Relaxed structures: Ba2IrO4

In Ba2IrO4, one Ir atom in 5 was replaced by Cd, Sn or Te. All runs used one cell of 35 atoms, in which the atoms and the lattice relaxed.

Ba2IrO4 (I4/mmm), relaxed in HSEsol:
{"group": "I4/mmm", "cell": {"a": 3.953, "c": 13.187}, "sites": [["Ba", "4e", 0, 0, 0.3548], ["Ir", "2a", 0, 0, 0], ["O", "4c", 0, 0.5, 0], ["O", "4e", 0, 0, 0.154]]}

Cd substituting for Ir in Ba2IrO4 (I4/mmm), 1 in 5, relaxed in r2SCAN:
{"group": "I4/m", "cell": {"a": 9.084, "c": 13.357}, "sites": [["Ba", "4e", 0, 0, 0.3558], ["Ba", "16i", 0.0989, 0.2952, 0.1449], ["Cd", "2a", 0, 0, 0], ["Ir", "8h", 0.0905, 0.2988, 0.5], ["O", "4c", 0, 0.5, 0], ["O", "4e", 0, 0, 0.167], ["O", "8h", 0.1058, 0.779, 0], ["O", "8h", 0.1094, 0.806, 0.5], ["O", "16i", 0.0934, 0.3006, 0.3472]]}

Cd substituting for Ir in Ba2IrO4 (I4/mmm), 1 in 5, relaxed in PBEsol:
{"group": "I4/m", "cell": {"a": 9.024, "c": 13.19}, "sites": [["Ba", "4e", 0, 0, 0.3558], ["Ba", "16i", 0.0989, 0.2952, 0.1451], ["Cd", "2a", 0, 0, 0], ["Ir", "8h", 0.0898, 0.2988, 0.5], ["O", "4c", 0, 0.5, 0], ["O", "4e", 0, 0, 0.1674], ["O", "8h", 0.1055, 0.779, 0], ["O", "8h", 0.1096, 0.806, 0.5], ["O", "16i", 0.0932, 0.3005, 0.3459]]}

Cd substituting for Ir in Ba2IrO4 (I4/mmm), 1 in 5, relaxed in r2SCAN+SOC:
{"group": "I4/m", "cell": {"a": 9.107, "c": 13.345}, "sites": [["Ba", "4e", 0, 0, 0.3557], ["Ba", "16i", 0.0986, 0.2954, 0.145], ["Cd", "2a", 0, 0, 0], ["Ir", "8h", 0.0914, 0.2987, 0.5], ["O", "4c", 0, 0.5, 0], ["O", "4e", 0, 0, 0.1669], ["O", "8h", 0.1065, 0.7795, 0], ["O", "8h", 0.1085, 0.8052, 0.5], ["O", "16i", 0.0936, 0.3009, 0.3473]]}

Cd substituting for Ir in Ba2IrO4 (I4/mmm), 1 in 5, relaxed in HSEsol:
{"group": "I4/m", "cell": {"a": 8.941, "c": 13.231}, "sites": [["Ba", "4e", 0, 0, 0.3574], ["Ba", "16i", 0.1005, 0.2919, 0.1457], ["Cd", "2a", 0, 0, 0], ["Ir", "8h", 0.0876, 0.3024, 0.5], ["O", "4c", 0, 0.5, 0], ["O", "4e", 0, 0, 0.1692], ["O", "8h", 0.101, 0.7781, 0], ["O", "8h", 0.1142, 0.8083, 0.5], ["O", "16i", 0.0927, 0.301, 0.3477]]}

Cd substituting for Ir in Ba2IrO4 (I4/mmm), 1 in 5, relaxed in HSE06:
{"group": "I4/m", "cell": {"a": 9.025, "c": 13.38}, "sites": [["Ba", "4e", 0, 0, 0.3575], ["Ba", "16i", 0.1007, 0.2919, 0.1455], ["Cd", "2a", 0, 0, 0], ["Ir", "8h", 0.0877, 0.3029, 0.5], ["O", "4c", 0, 0.5, 0], ["O", "4e", 0, 0, 0.1691], ["O", "8h", 0.1005, 0.7774, 0], ["O", "8h", 0.1149, 0.8087, 0.5], ["O", "16i", 0.0925, 0.3012, 0.3483]]}

Sn substituting for Ir in Ba2IrO4 (I4/mmm), 1 in 5, relaxed in r2SCAN:
{"group": "I4/m", "cell": {"a": 9.045, "c": 13.325}, "sites": [["Ba", "4e", 0, 0, 0.3557], ["Ba", "16i", 0.103, 0.3033, 0.1454], ["Ir", "8h", 0.0958, 0.3, 0.5], ["O", "4c", 0, 0.5, 0], ["O", "4e", 0, 0, 0.1524], ["O", "8h", 0.1006, 0.7936, 0], ["O", "8h", 0.1045, 0.8036, 0.5], ["O", "16i", 0.0985, 0.3, 0.3453], ["Sn", "2a", 0, 0, 0]]}

Sn substituting for Ir in Ba2IrO4 (I4/mmm), 1 in 5, relaxed in PBEsol:
{"group": "I4/m", "cell": {"a": 8.988, "c": 13.167}, "sites": [["Ba", "4e", 0, 0, 0.3557], ["Ba", "16i", 0.1032, 0.3036, 0.1456], ["Ir", "8h", 0.0951, 0.2997, 0.5], ["O", "4c", 0, 0.5, 0], ["O", "4e", 0, 0, 0.1541], ["O", "8h", 0.1009, 0.7924, 0], ["O", "8h", 0.1047, 0.8038, 0.5], ["O", "16i", 0.0982, 0.2999, 0.3442], ["Sn", "2a", 0, 0, 0]]}

Sn substituting for Ir in Ba2IrO4 (I4/mmm), 1 in 5, relaxed in r2SCAN+SOC:
{"group": "I4/m", "cell": {"a": 9.061, "c": 13.328}, "sites": [["Ba", "4e", 0, 0, 0.3557], ["Ba", "16i", 0.103, 0.3031, 0.1456], ["Ir", "8h", 0.0965, 0.3005, 0.5], ["O", "4c", 0, 0.5, 0], ["O", "4e", 0, 0, 0.1525], ["O", "8h", 0.1003, 0.794, 0], ["O", "8h", 0.1041, 0.8033, 0.5], ["O", "16i", 0.0987, 0.3004, 0.3453], ["Sn", "2a", 0, 0, 0]]}

Sn substituting for Ir in Ba2IrO4 (I4/mmm), 1 in 5, relaxed in HSEsol:
{"group": "I4/m", "cell": {"a": 8.946, "c": 13.141}, "sites": [["Ba", "4e", 0, 0, 0.3577], ["Ba", "16i", 0.105, 0.3011, 0.1452], ["Ir", "8h", 0.0947, 0.3037, 0.5], ["O", "4c", 0, 0.5, 0], ["O", "4e", 0, 0, 0.1539], ["O", "8h", 0.0954, 0.7925, 0], ["O", "8h", 0.1075, 0.8059, 0.5], ["O", "16i", 0.0989, 0.3008, 0.3464], ["Sn", "2a", 0, 0, 0]]}

Sn substituting for Ir in Ba2IrO4 (I4/mmm), 1 in 5, relaxed in HSE06:
{"group": "I4/m", "cell": {"a": 9.029, "c": 13.277}, "sites": [["Ba", "4e", 0, 0, 0.3583], ["Ba", "16i", 0.1053, 0.301, 0.1449], ["Ir", "8h", 0.0948, 0.3042, 0.5], ["O", "4c", 0, 0.5, 0], ["O", "4e", 0, 0, 0.1531], ["O", "8h", 0.0946, 0.7922, 0], ["O", "8h", 0.1082, 0.8058, 0.5], ["O", "16i", 0.0988, 0.3009, 0.3469], ["Sn", "2a", 0, 0, 0]]}

Te substituting for Ir in Ba2IrO4 (I4/mmm), 1 in 5, relaxed in r2SCAN:
{"group": "I4/m", "cell": {"a": 9.087, "c": 13.367}, "sites": [["Ba", "4e", 0, 0, 0.358], ["Ba", "16i", 0.1044, 0.3048, 0.1463], ["Ir", "8h", 0.0943, 0.3005, 0.5], ["O", "4c", 0, 0.5, 0], ["O", "4e", 0, 0, 0.1599], ["O", "8h", 0.0999, 0.7923, 0], ["O", "8h", 0.1069, 0.8032, 0.5], ["O", "16i", 0.0979, 0.3011, 0.3454], ["Te", "2a", 0, 0, 0]]}

Te substituting for Ir in Ba2IrO4 (I4/mmm), 1 in 5, relaxed in PBEsol:
{"group": "I4/m", "cell": {"a": 9.03, "c": 13.207}, "sites": [["Ba", "4e", 0, 0, 0.3583], ["Ba", "16i", 0.1043, 0.3049, 0.1465], ["Ir", "8h", 0.0937, 0.3001, 0.5], ["O", "4c", 0, 0.5, 0], ["O", "4e", 0, 0, 0.1617], ["O", "8h", 0.1004, 0.7909, 0], ["O", "8h", 0.1072, 0.8026, 0.5], ["O", "16i", 0.0976, 0.301, 0.3445], ["Te", "2a", 0, 0, 0]]}

Te substituting for Ir in Ba2IrO4 (I4/mmm), 1 in 5, relaxed in r2SCAN+SOC:
{"group": "I4/m", "cell": {"a": 9.105, "c": 13.372}, "sites": [["Ba", "4e", 0, 0, 0.358], ["Ba", "16i", 0.1043, 0.3044, 0.1465], ["Ir", "8h", 0.0947, 0.301, 0.5], ["O", "4c", 0, 0.5, 0], ["O", "4e", 0, 0, 0.1604], ["O", "8h", 0.0997, 0.7919, 0], ["O", "8h", 0.107, 0.8028, 0.5], ["O", "16i", 0.0979, 0.3015, 0.3455], ["Te", "2a", 0, 0, 0]]}

Te substituting for Ir in Ba2IrO4 (I4/mmm), 1 in 5, relaxed in HSEsol:
{"group": "I4/m", "cell": {"a": 8.993, "c": 13.186}, "sites": [["Ba", "4e", 0, 0, 0.3604], ["Ba", "16i", 0.1063, 0.3028, 0.1462], ["Ir", "8h", 0.0936, 0.3044, 0.5], ["O", "4c", 0, 0.5, 0], ["O", "4e", 0, 0, 0.1617], ["O", "8h", 0.0957, 0.7906, 0], ["O", "8h", 0.1109, 0.8034, 0.5], ["O", "16i", 0.0984, 0.3019, 0.3467], ["Te", "2a", 0, 0, 0]]}

Te substituting for Ir in Ba2IrO4 (I4/mmm), 1 in 5, relaxed in HSE06:
{"group": "I4/m", "cell": {"a": 9.075, "c": 13.321}, "sites": [["Ba", "4e", 0, 0, 0.3606], ["Ba", "16i", 0.1067, 0.3026, 0.1459], ["Ir", "8h", 0.0938, 0.305, 0.5], ["O", "4c", 0, 0.5, 0], ["O", "4e", 0, 0, 0.1609], ["O", "8h", 0.0948, 0.7905, 0], ["O", "8h", 0.1114, 0.8037, 0.5], ["O", "16i", 0.0983, 0.302, 0.3471], ["Te", "2a", 0, 0, 0]]}
